Relaxed structures: Sb2Te3

Biaxial strain was applied to Sb2Te3 in the (0001) plane. Positive strain is tensile. The atoms and the rest of the lattice relaxed, so that the only stress is the imposed one.

Sb2Te3 (R-3m), -2% biaxial strain in the (0001) plane, relaxed in PBE+D3(BJ) (VASP):
{"group": "R-3m", "cell": {"a": 4.189, "c": 30.464}, "sites": [["Sb", "6c", 0, 0, 0.3988], ["Te", "3a", 0, 0, 0], ["Te", "6c", 0, 0, 0.2103]]}
